Relaxed structures: In3NAsSb

One point defect at a time was put into In3NAsSb: N vacancy; In vacancy (next to 1 As and 3 Sb); N interstitial. The perfect cell has 24 atoms. Its lattice was held, and the atoms relaxed.

A neutral N vacancy in In3NAsSb (P3m1), 24-atom cell, relaxed in PBE (VASP):
{"group": "P3m1", "cell": {"a": 8.345, "c": 10.652}, "sites": [["As", "1a", 0, 0, 0.7349], ["As", "3d", 0.0255, 0.5127, 0.7225], ["In", "1a", 0, 0, 0.9805], ["In", "1b", "1/3", "2/3", 0.5673], ["In", "1c", "2/3", "1/3", 0.381], ["In", "3d", 0.0077, 0.5039, 0.9716], ["In", "3d", 0.1456, 0.2911, 0.3888], ["In", "3d", 0.3391, 0.1696, 0.6423], ["N", "3d", 0.3221, 0.1611, 0.434], ["Sb", "1c", "2/3", "1/3", 0.0967], ["Sb", "3d", 0.1677, 0.3353, 0.112]]}

A neutral In vacancy (next to 1 As and 3 Sb) in In3NAsSb (P3m1), 24-atom cell, relaxed in PBE (VASP):
{"group": "P3m1", "cell": {"a": 8.345, "c": 10.652}, "sites": [["As", "1a", 0, 0, 0.764], ["As", "3d", 0.5016, 0.0032, 0.7296], ["In", "1b", "1/3", "2/3", 0.6289], ["In", "1c", "2/3", "1/3", 0.3879], ["In", "3d", 0.0146, 0.5073, 0.9793], ["In", "3d", 0.1671, 0.3342, 0.3696], ["In", "3d", 0.3118, 0.1559, 0.6342], ["N", "1b", "1/3", "2/3", 0.4208], ["N", "3d", 0.3367, 0.1684, 0.4293], ["Sb", "1c", "2/3", "1/3", 0.109], ["Sb", "3d", 0.1294, 0.2588, 0.0958]]}

A neutral N interstitial in In3NAsSb (P3m1), 24-atom cell, relaxed in PBE (VASP):
25
Lattice="8.3449 0 0 -4.1725 7.2269 0 0 0 10.6516" pbc="T T T"
Sb 2.105 5.696 0.881
Sb 0.064 2.685 1.007
Sb -2.259 6.14 1.082
Sb 4.804 1.877 1.466
In 2.322 6.243 3.706
In -0.077 1.936 3.82
In 3.389 2.799 3.812
In -2.318 6.161 4.062
N 0.083 5.137 4.272
N 6.44 1.019 4.455
N 1.928 1.29 4.486
N 3.847 4.835 4.481
N 0.199 4.129 4.887
In 6.297 1.033 6.596
In 4.094 4.842 6.644
In 2.048 1.084 6.662
In 0.104 4.46 7.376
As 0.005 7.061 7.619
As 6.091 3.439 7.705
As 4.163 7.183 7.805
As 2.356 3.346 7.981
In -0.061 6.967 10.279
In 8.185 0.191 10.432
In 6.099 3.739 10.374
In 2.679 3.068 10.639
